Relaxed structures: Zr2SnS5Se

Hydrostatic pressure was applied to Zr2SnS5Se. The atoms and the lattice relaxed at each pressure.

Zr2SnS5Se (P3m1), relaxed in r2SCAN+rVV10:
{"group": "P3m1", "cell": {"a": 3.69, "c": 17.81}, "sites": [["S", "1b", "1/3", "2/3", 0.0845], ["S", "1b", "1/3", "2/3", 0.4136], ["S", "1c", "2/3", "1/3", 0.2524], ["S", "1c", "2/3", "1/3", 0.5808], ["S", "1c", "2/3", "1/3", 0.9212], ["Se", "1b", "1/3", "2/3", 0.7517], ["Sn", "1a", 0, 0, 0.0029], ["Zr", "1a", 0, 0, 0.333], ["Zr", "1a", 0, 0, 0.6599]]}

Zr2SnS5Se (P3m1), relaxed in HSE06+D3(BJ):
{"group": "P3m1", "cell": {"a": 3.641, "c": 17.133}, "sites": [["S", "1b", "1/3", "2/3", 0.0869], ["S", "1b", "1/3", "2/3", 0.4169], ["S", "1c", "2/3", "1/3", 0.2492], ["S", "1c", "2/3", "1/3", 0.5776], ["S", "1c", "2/3", "1/3", 0.9183], ["Se", "1b", "1/3", "2/3", 0.7554], ["Sn", "1a", 0, 0, 0.0026], ["Zr", "1a", 0, 0, 0.3331], ["Zr", "1a", 0, 0, 0.66]]}

Zr2SnS5Se (P3m1), at 1 GPa, relaxed in r2SCAN+D3(BJ):
{"group": "P3m1", "cell": {"a": 3.671, "c": 17.381}, "sites": [["S", "1b", "1/3", "2/3", 0.0865], ["S", "1b", "1/3", "2/3", 0.4153], ["S", "1c", "2/3", "1/3", 0.2501], ["S", "1c", "2/3", "1/3", 0.5789], ["S", "1c", "2/3", "1/3", 0.9194], ["Se", "1b", "1/3", "2/3", 0.754], ["Sn", "1a", 0, 0, 0.003], ["Zr", "1a", 0, 0, 0.3327], ["Zr", "1a", 0, 0, 0.66]]}

Zr2SnS5Se (P3m1), at 1 GPa, relaxed in rVV10:
{"group": "P3m1", "cell": {"a": 3.718, "c": 17.337}, "sites": [["S", "1b", "1/3", "2/3", 0.089], ["S", "1b", "1/3", "2/3", 0.4161], ["S", "1c", "2/3", "1/3", 0.2491], ["S", "1c", "2/3", "1/3", 0.578], ["S", "1c", "2/3", "1/3", 0.9169], ["Se", "1b", "1/3", "2/3", 0.7557], ["Sn", "1a", 0, 0, 0.003], ["Zr", "1a", 0, 0, 0.3326], ["Zr", "1a", 0, 0, 0.6596]]}

Zr2SnS5Se (P3m1), at 1 GPa, relaxed in r2SCAN+rVV10:
{"group": "P3m1", "cell": {"a": 3.675, "c": 17.421}, "sites": [["S", "1b", "1/3", "2/3", 0.0864], ["S", "1b", "1/3", "2/3", 0.4152], ["S", "1c", "2/3", "1/3", 0.2501], ["S", "1c", "2/3", "1/3", 0.579], ["S", "1c", "2/3", "1/3", 0.9194], ["Se", "1b", "1/3", "2/3", 0.754], ["Sn", "1a", 0, 0, 0.0029], ["Zr", "1a", 0, 0, 0.3327], ["Zr", "1a", 0, 0, 0.6601]]}

Zr2SnS5Se (P3m1), at 1 GPa, relaxed in HSE06+D3(BJ):
{"group": "P3m1", "cell": {"a": 3.626, "c": 16.877}, "sites": [["S", "1b", "1/3", "2/3", 0.0883], ["S", "1b", "1/3", "2/3", 0.418], ["S", "1c", "2/3", "1/3", 0.2475], ["S", "1c", "2/3", "1/3", 0.5764], ["S", "1c", "2/3", "1/3", 0.9171], ["Se", "1b", "1/3", "2/3", 0.7571], ["Sn", "1a", 0, 0, 0.0027], ["Zr", "1a", 0, 0, 0.3328], ["Zr", "1a", 0, 0, 0.6602]]}

Zr2SnS5Se (P3m1), at 2 GPa, relaxed in r2SCAN+D3(BJ):
{"group": "P3m1", "cell": {"a": 3.657, "c": 17.116}, "sites": [["S", "1b", "1/3", "2/3", 0.0879], ["S", "1b", "1/3", "2/3", 0.4166], ["S", "1c", "2/3", "1/3", 0.2485], ["S", "1c", "2/3", "1/3", 0.5776], ["S", "1c", "2/3", "1/3", 0.9181], ["Se", "1b", "1/3", "2/3", 0.7557], ["Sn", "1a", 0, 0, 0.003], ["Zr", "1a", 0, 0, 0.3326], ["Zr", "1a", 0, 0, 0.6601]]}

Zr2SnS5Se (P3m1), at 2 GPa, relaxed in rVV10:
{"group": "P3m1", "cell": {"a": 3.703, "c": 17.1}, "sites": [["S", "1b", "1/3", "2/3", 0.0902], ["S", "1b", "1/3", "2/3", 0.4172], ["S", "1c", "2/3", "1/3", 0.2477], ["S", "1c", "2/3", "1/3", 0.5768], ["S", "1c", "2/3", "1/3", 0.9158], ["Se", "1b", "1/3", "2/3", 0.7572], ["Sn", "1a", 0, 0, 0.0031], ["Zr", "1a", 0, 0, 0.3325], ["Zr", "1a", 0, 0, 0.6597]]}

Zr2SnS5Se (P3m1), at 2 GPa, relaxed in r2SCAN+rVV10:
{"group": "P3m1", "cell": {"a": 3.66, "c": 17.149}, "sites": [["S", "1b", "1/3", "2/3", 0.0878], ["S", "1b", "1/3", "2/3", 0.4165], ["S", "1c", "2/3", "1/3", 0.2485], ["S", "1c", "2/3", "1/3", 0.5777], ["S", "1c", "2/3", "1/3", 0.9181], ["Se", "1b", "1/3", "2/3", 0.7557], ["Sn", "1a", 0, 0, 0.003], ["Zr", "1a", 0, 0, 0.3325], ["Zr", "1a", 0, 0, 0.6602]]}

Zr2SnS5Se (P3m1), at 2 GPa, relaxed in HSE06+D3(BJ):
{"group": "P3m1", "cell": {"a": 3.611, "c": 16.676}, "sites": [["S", "1b", "1/3", "2/3", 0.0894], ["S", "1b", "1/3", "2/3", 0.419], ["S", "1c", "2/3", "1/3", 0.2461], ["S", "1c", "2/3", "1/3", 0.5753], ["S", "1c", "2/3", "1/3", 0.916], ["Se", "1b", "1/3", "2/3", 0.7585], ["Sn", "1a", 0, 0, 0.0028], ["Zr", "1a", 0, 0, 0.3326], ["Zr", "1a", 0, 0, 0.6603]]}

Zr2SnS5Se (P3m1), at 3 GPa, relaxed in r2SCAN+D3(BJ):
{"group": "P3m1", "cell": {"a": 3.643, "c": 16.907}, "sites": [["S", "1b", "1/3", "2/3", 0.0889], ["S", "1b", "1/3", "2/3", 0.4176], ["S", "1c", "2/3", "1/3", 0.2472], ["S", "1c", "2/3", "1/3", 0.5765], ["S", "1c", "2/3", "1/3", 0.9171], ["Se", "1b", "1/3", "2/3", 0.757], ["Sn", "1a", 0, 0, 0.0031], ["Zr", "1a", 0, 0, 0.3324], ["Zr", "1a", 0, 0, 0.6602]]}

Zr2SnS5Se (P3m1), at 3 GPa, relaxed in rVV10:
{"group": "P3m1", "cell": {"a": 3.688, "c": 16.912}, "sites": [["S", "1b", "1/3", "2/3", 0.0912], ["S", "1b", "1/3", "2/3", 0.4182], ["S", "1c", "2/3", "1/3", 0.2465], ["S", "1c", "2/3", "1/3", 0.5757], ["S", "1c", "2/3", "1/3", 0.9149], ["Se", "1b", "1/3", "2/3", 0.7583], ["Sn", "1a", 0, 0, 0.0031], ["Zr", "1a", 0, 0, 0.3324], ["Zr", "1a", 0, 0, 0.6597]]}

Zr2SnS5Se (P3m1), at 3 GPa, relaxed in r2SCAN+rVV10:
{"group": "P3m1", "cell": {"a": 3.647, "c": 16.938}, "sites": [["S", "1b", "1/3", "2/3", 0.0889], ["S", "1b", "1/3", "2/3", 0.4175], ["S", "1c", "2/3", "1/3", 0.2472], ["S", "1c", "2/3", "1/3", 0.5766], ["S", "1c", "2/3", "1/3", 0.917], ["Se", "1b", "1/3", "2/3", 0.757], ["Sn", "1a", 0, 0, 0.003], ["Zr", "1a", 0, 0, 0.3324], ["Zr", "1a", 0, 0, 0.6603]]}

Zr2SnS5Se (P3m1), at 3 GPa, relaxed in HSE06+D3(BJ):
{"group": "P3m1", "cell": {"a": 3.598, "c": 16.511}, "sites": [["S", "1b", "1/3", "2/3", 0.0903], ["S", "1b", "1/3", "2/3", 0.4198], ["S", "1c", "2/3", "1/3", 0.245], ["S", "1c", "2/3", "1/3", 0.5744], ["S", "1c", "2/3", "1/3", 0.9152], ["Se", "1b", "1/3", "2/3", 0.7596], ["Sn", "1a", 0, 0, 0.0028], ["Zr", "1a", 0, 0, 0.3325], ["Zr", "1a", 0, 0, 0.6604]]}
